Relaxed structures: V6Ga2C

Films of V6Ga2C with (101) faces were cut to different thicknesses. Each has the bulk's composition, and bare surfaces. Indices refer to the conventional cell of the ordered crystal (I4/mmm). The in-plane lattice was held at the bulk's, and all atoms relaxed.

The (101) surface of V6Ga2C (I4/mmm), 4.4 Å film, relaxed in r2SCAN:
9
Lattice="5.34 -0.0037 0 -2.2387 4.8481 0 0 0 15.5083" pbc="T T F"
Ga 5.185 0.096 6.237
V 1.261 2.608 6.235
V 2.581 0.095 6.974
V 4.095 2.461 6.974
C 2.234 1.985 7.754
V 0.373 1.509 8.534
V 1.887 3.874 8.534
V 3.207 1.362 9.274
Ga -0.717 3.874 9.272

The (101) surface of V6Ga2C (I4/mmm), 4.4 Å film, relaxed in PBEsol:
9
Lattice="5.3067 0 0 -2.2213 4.8194 0 0 0 15.5083" pbc="T T F"
Ga 5.144 0.104 6.249
V 1.225 2.613 6.258
V 2.542 0.109 6.973
V 4.05 2.465 6.973
C 2.221 1.975 7.754
V 0.392 1.486 8.535
V 1.9 3.841 8.535
V 3.217 1.338 9.25
Ga -0.701 3.846 9.259

The (101) surface of V6Ga2C (I4/mmm), 8.8 Å film, relaxed in r2SCAN:
18
Lattice="5.34 -0.0037 0 -2.2387 4.8481 0 0 0 19.9043" pbc="T T F"
Ga 5.227 0.069 6.203
V 1.293 2.587 6.249
V -1.123 2.452 6.867
V 0.404 4.838 6.867
C 2.413 1.87 7.605
V 0.668 1.285 8.586
V 2.214 3.7 8.586
V 3.506 1.171 9.123
Ga -0.417 3.682 9.087
Ga 1.779 2.276 10.818
V -2.144 4.787 10.781
V -0.852 2.258 11.319
V 0.694 4.673 11.319
C -1.051 4.088 12.299
V 0.957 1.121 13.038
V 2.484 3.506 13.038
Ga 3.714 1.037 13.702
V 0.068 3.371 13.656

The (101) surface of V6Ga2C (I4/mmm), 8.8 Å film, relaxed in PBEsol:
18
Lattice="5.3067 0 0 -2.2213 4.8194 0 0 0 19.9043" pbc="T T F"
Ga 5.156 0.097 6.25
V 1.253 2.595 6.285
V 2.582 0.012 6.883
V 4.155 2.469 6.883
C 2.38 1.874 7.635
V 0.667 1.276 8.602
V 2.206 3.68 8.602
V 3.489 1.164 9.117
Ga -0.415 3.663 9.091
Ga 1.772 2.263 10.813
V -2.132 4.762 10.788
V -0.849 2.246 11.302
V 0.69 4.65 11.302
C -1.022 4.052 12.27
V 0.996 1.094 13.021
V 2.509 3.457 13.021
V 0.104 3.33 13.619
Ga 3.729 1.01 13.654

The (101) surface of V6Ga2C (I4/mmm), 13.2 Å film, relaxed in r2SCAN:
27
Lattice="5.34 -0.0037 0 -2.2387 4.8481 0 0 0 24.3004" pbc="T T F"
Ga 5.266 0.043 6.191
V 1.342 2.556 6.23
V -1.07 2.429 6.811
V 0.447 4.799 6.811
C 2.479 1.828 7.56
V 0.769 1.218 8.579
V 2.317 3.636 8.579
V 3.609 1.105 9.041
Ga -0.33 3.626 9.009
Ga 1.883 2.21 10.838
V -2.046 4.725 10.774
V -0.749 2.165 11.192
V 0.822 4.618 11.192
C -0.872 3.973 12.15
V 1.243 0.933 13.109
V 2.774 3.325 13.109
Ga 3.952 0.885 13.462
V 0.302 3.222 13.526
V 2.226 1.99 15.259
Ga -1.414 4.32 15.291
V -0.275 1.88 15.722
V 1.279 4.307 15.722
C 3.355 1.267 16.74
V 1.564 0.669 17.489
V 3.149 3.144 17.489
V 4.493 0.539 18.071
Ga 0.568 3.051 18.11

The (101) surface of V6Ga2C (I4/mmm), 13.2 Å film, relaxed in PBEsol:
27
Lattice="5.3067 0 0 -2.2213 4.8194 0 0 0 24.3004" pbc="T T F"
Ga 5.194 0.072 6.257
V 1.299 2.566 6.281
V -1.109 2.445 6.845
V 0.401 4.803 6.845
C 2.435 1.838 7.612
V 0.754 1.221 8.615
V 2.292 3.623 8.615
Ga -0.342 3.616 9.027
V 3.576 1.108 9.061
V -2.044 4.706 10.788
Ga 1.861 2.206 10.863
V -0.758 2.166 11.191
V 0.801 4.601 11.191
C -0.864 3.95 12.15
V 1.251 0.916 13.109
V 2.777 3.3 13.109
Ga 3.939 0.876 13.438
V 0.316 3.195 13.512
V 2.225 1.973 15.24
Ga -1.386 4.285 15.273
V -0.261 1.861 15.685
V 1.286 4.278 15.685
C 3.365 1.243 16.689
V 1.602 0.637 17.455
V 3.177 3.098 17.455
V 4.501 0.516 18.02
Ga 0.606 3.009 18.043

The (101) surface of V6Ga2C (I4/mmm), 17.6 Å film, relaxed in r2SCAN:
36
Lattice="5.34 -0.0037 0 -2.2387 4.8481 0 0 0 28.6964" pbc="T T F"
Ga 5.211 0.079 6.212
V 1.294 2.586 6.247
V -1.119 2.466 6.79
V 0.394 4.829 6.79
C 2.448 1.848 7.556
V 0.774 1.209 8.607
V 2.328 3.635 8.607
V 3.611 1.103 9.004
Ga -0.334 3.629 8.966
V -2.045 4.724 10.799
Ga 1.884 2.209 10.879
V -0.754 2.173 11.108
V 0.813 4.62 11.108
C -0.83 3.946 12.12
V 1.373 0.857 13.161
V 2.898 3.239 13.161
Ga 4.06 0.816 13.327
V 0.405 3.156 13.425
V 2.323 1.928 15.272
Ga -1.332 4.267 15.369
V -0.17 1.845 15.536
V 1.355 4.226 15.536
C 3.559 1.137 16.577
V 1.916 0.464 17.588
V 3.482 2.911 17.588
Ga 0.844 2.875 17.817
V 4.773 0.359 17.898
Ga 3.062 1.454 19.73
V -0.883 3.98 19.693
V 0.4 1.448 20.09
V 1.954 3.875 20.09
C 0.28 3.235 21.14
V 2.334 0.255 21.906
V 3.847 2.618 21.906
V 1.434 2.497 22.449
Ga 5.096 0.153 22.484

The (101) surface of V6Ga2C (I4/mmm), 17.6 Å film, relaxed in PBEsol:
36
Lattice="5.3067 0 0 -2.2213 4.8194 0 0 0 28.6964" pbc="T T F"
Ga 5.137 0.109 6.293
V 1.247 2.599 6.315
V 2.566 0.019 6.84
V 4.143 2.481 6.84
C 2.398 1.862 7.627
V 0.749 1.219 8.659
V 2.291 3.629 8.659
V 3.568 1.113 9.045
Ga -0.356 3.625 8.999
V -2.053 4.712 10.829
Ga 1.853 2.211 10.922
V -0.773 2.182 11.126
V 0.78 4.608 11.126
C -0.834 3.931 12.14
V 1.362 0.847 13.178
V 2.886 3.228 13.178
Ga 4.03 0.817 13.323
V 0.404 3.138 13.432
V 2.31 1.918 15.264
Ga -1.315 4.239 15.374
V -0.171 1.829 15.519
V 1.353 4.21 15.519
C 3.549 1.125 16.557
V 1.935 0.448 17.571
V 3.488 2.874 17.571
Ga 0.862 2.846 17.774
V 4.768 0.345 17.867
Ga 3.071 1.431 19.697
V -0.853 3.943 19.652
V 0.423 1.428 20.038
V 1.966 3.837 20.038
C 0.317 3.194 21.069
V 2.37 0.219 21.856
V 3.879 2.575 21.856
Ga 5.106 0.129 22.404
V 1.467 2.458 22.381
